Relaxed structures: PbSn3S4

Hydrostatic pressure was applied to PbSn3S4. The atoms and the lattice relaxed at each pressure.

PbSn3S4 (R-3m), relaxed in LDA (VASP):
{"group": "R-3m", "cell": {"a": 4.055, "c": 39.768}, "sites": [["Pb", "3a", 0, 0, 0], ["S", "6c", 0, 0, 0.1257], ["S", "6c", 0, 0, 0.3772], ["Sn", "3b", 0, 0, 0.5], ["Sn", "6c", 0, 0, 0.2487]]}

PbSn3S4 (R-3m), relaxed in r2SCAN (VASP):
{"group": "R-3m", "cell": {"a": 4.128, "c": 40.445}, "sites": [["Pb", "3a", 0, 0, 0], ["S", "6c", 0, 0, 0.1256], ["S", "6c", 0, 0, 0.3771], ["Sn", "3b", 0, 0, 0.5], ["Sn", "6c", 0, 0, 0.2488]]}

PbSn3S4 (R-3m), at 1.5 GPa, relaxed in PBE (Quantum ESPRESSO):
{"group": "R-3m", "cell": {"a": 4.125, "c": 40.432}, "sites": [["Pb", "3a", 0, 0, 0], ["S", "6c", 0, 0, 0.1256], ["S", "6c", 0, 0, 0.3771], ["Sn", "3b", 0, 0, 0.5], ["Sn", "6c", 0, 0, 0.2488]]}

PbSn3S4 (R-3m), at 1.5 GPa, relaxed in LDA (VASP):
{"group": "R-3m", "cell": {"a": 4.026, "c": 39.503}, "sites": [["Pb", "3a", 0, 0, 0], ["S", "6c", 0, 0, 0.1257], ["S", "6c", 0, 0, 0.3773], ["Sn", "3b", 0, 0, 0.5], ["Sn", "6c", 0, 0, 0.2487]]}

PbSn3S4 (R-3m), at 1.5 GPa, relaxed in r2SCAN (VASP):
{"group": "R-3m", "cell": {"a": 4.095, "c": 40.12}, "sites": [["Pb", "3a", 0, 0, 0], ["S", "6c", 0, 0, 0.1257], ["S", "6c", 0, 0, 0.3772], ["Sn", "3b", 0, 0, 0.5], ["Sn", "6c", 0, 0, 0.2487]]}

PbSn3S4 (R-3m), at 3 GPa, relaxed in PBE (Quantum ESPRESSO):
{"group": "R-3m", "cell": {"a": 4.093, "c": 40.111}, "sites": [["Pb", "3a", 0, 0, 0], ["S", "6c", 0, 0, 0.1256], ["S", "6c", 0, 0, 0.3771], ["Sn", "3b", 0, 0, 0.5], ["Sn", "6c", 0, 0, 0.2488]]}

PbSn3S4 (R-3m), at 3 GPa, relaxed in LDA (VASP):
{"group": "R-3m", "cell": {"a": 3.999, "c": 39.249}, "sites": [["Pb", "3a", 0, 0, 0], ["S", "6c", 0, 0, 0.1257], ["S", "6c", 0, 0, 0.3774], ["Sn", "3b", 0, 0, 0.5], ["Sn", "6c", 0, 0, 0.2486]]}

PbSn3S4 (R-3m), at 3 GPa, relaxed in r2SCAN (VASP):
{"group": "R-3m", "cell": {"a": 4.064, "c": 39.844}, "sites": [["Pb", "3a", 0, 0, 0], ["S", "6c", 0, 0, 0.1257], ["S", "6c", 0, 0, 0.3773], ["Sn", "3b", 0, 0, 0.5], ["Sn", "6c", 0, 0, 0.2487]]}

PbSn3S4 (R-3m), at 4.5 GPa, relaxed in PBE (Quantum ESPRESSO):
{"group": "R-3m", "cell": {"a": 4.062, "c": 39.825}, "sites": [["Pb", "3a", 0, 0, 0], ["S", "6c", 0, 0, 0.1257], ["S", "6c", 0, 0, 0.3772], ["Sn", "3b", 0, 0, 0.5], ["Sn", "6c", 0, 0, 0.2487]]}

PbSn3S4 (R-3m), at 4.5 GPa, relaxed in LDA (VASP):
{"group": "R-3m", "cell": {"a": 3.974, "c": 39.009}, "sites": [["Pb", "3a", 0, 0, 0], ["S", "6c", 0, 0, 0.1258], ["S", "6c", 0, 0, 0.3775], ["Sn", "3b", 0, 0, 0.5], ["Sn", "6c", 0, 0, 0.2486]]}

PbSn3S4 (R-3m), at 4.5 GPa, relaxed in r2SCAN (VASP):
{"group": "R-3m", "cell": {"a": 4.037, "c": 39.585}, "sites": [["Pb", "3a", 0, 0, 0], ["S", "6c", 0, 0, 0.1257], ["S", "6c", 0, 0, 0.3774], ["Sn", "3b", 0, 0, 0.5], ["Sn", "6c", 0, 0, 0.2486]]}

PbSn3S4 (R-3m), at 6 GPa, relaxed in PBE (Quantum ESPRESSO):
{"group": "R-3m", "cell": {"a": 4.035, "c": 39.563}, "sites": [["Pb", "3a", 0, 0, 0], ["S", "6c", 0, 0, 0.1257], ["S", "6c", 0, 0, 0.3773], ["Sn", "3b", 0, 0, 0.5], ["Sn", "6c", 0, 0, 0.2487]]}

PbSn3S4 (R-3m), at 6 GPa, relaxed in LDA (VASP):
{"group": "R-3m", "cell": {"a": 3.952, "c": 38.768}, "sites": [["Pb", "3a", 0, 0, 0], ["S", "6c", 0, 0, 0.1258], ["S", "6c", 0, 0, 0.3776], ["Sn", "3b", 0, 0, 0.5], ["Sn", "6c", 0, 0, 0.2485]]}

PbSn3S4 (R-3m), at 6 GPa, relaxed in r2SCAN (VASP):
{"group": "R-3m", "cell": {"a": 4.012, "c": 39.345}, "sites": [["Pb", "3a", 0, 0, 0], ["S", "6c", 0, 0, 0.1257], ["S", "6c", 0, 0, 0.3775], ["Sn", "3b", 0, 0, 0.5], ["Sn", "6c", 0, 0, 0.2486]]}
